Tetragonal Y2Pd2Al from first principles

The starting structure is a calculated one from the Open Quantum Materials Database.

Our DFT code relaxed the cell in r2SCAN, with our DFT code's soft PAW datasets, plane waves to 500 eV, Gaussian smearing of 0.1 eV. That geometry also served for the hybrid HSE06 (our DFT code). A copy was also relaxed with PBEsol (our DFT code) and the machine-learned potential SevenNet-0.

Computing times, on virtual CPUs of a shared AMD EPYC server
Method | k-points | One run
r2SCAN (our DFT code) | 4×4×8 | 58 s on 1 CPU
r2SCAN (VASP) | 4×4×8 | not given
PBEsol (our DFT code) | 4×4×8 | 35 s on 1 CPU
SCAN+rVV10 (VASP) | 4×4×8 | not given
r2SCAN+SOC (our DFT code) | 4×4×8 | 63 s on 2 CPUs
HSE06 (our DFT code) | 4×4×8 | 1.9 min on 4 CPUs
SevenNet-0 | n/a | under 1 s on 1 CPU
One run is the wall time to compute the 10-atom cell from scratch, at fixed geometry with those k-points, plus any analysis of its bands, orbitals and charges, which differs between methods.

HSE06 tends to make a metal's bands too wide and its moments too large, so a GGA is often nearer to measurement. The density of states is a broadened average over interpolated bands, and can be 20% or more from the value at the Fermi level itself.

{"space_group": "P4/mbm (No. 127)", "abc_angstrom": [7.482, 7.482, 3.773], "angles": [90, 90, 90], "sites": [["Al", "2b", 0, 0, 0.5], ["Y", "4g", 0.3243, 0.1757, 0], ["Pd", "4h", 0.1316, 0.3684, 0.5]]}

Property | r2SCAN | HSE06 | PBEsol | SevenNet-0
Formation energy (eV/atom) | −0.860 | n/a | −0.816 | −0.844
Volume per atom (Å³) | 21.12 | n/a | 20.54 | 21.56
Bulk modulus (GPa) | n/a | n/a | 97 | 86
Density of states at E_F (states/eV per atom) | 0.55 | 0.43 | 0.66 | n/a

It has no band gap in r2SCAN. It has none in HSE06 either.

At 0 K, PBEsol finds no imaginary vibration at the zone centre.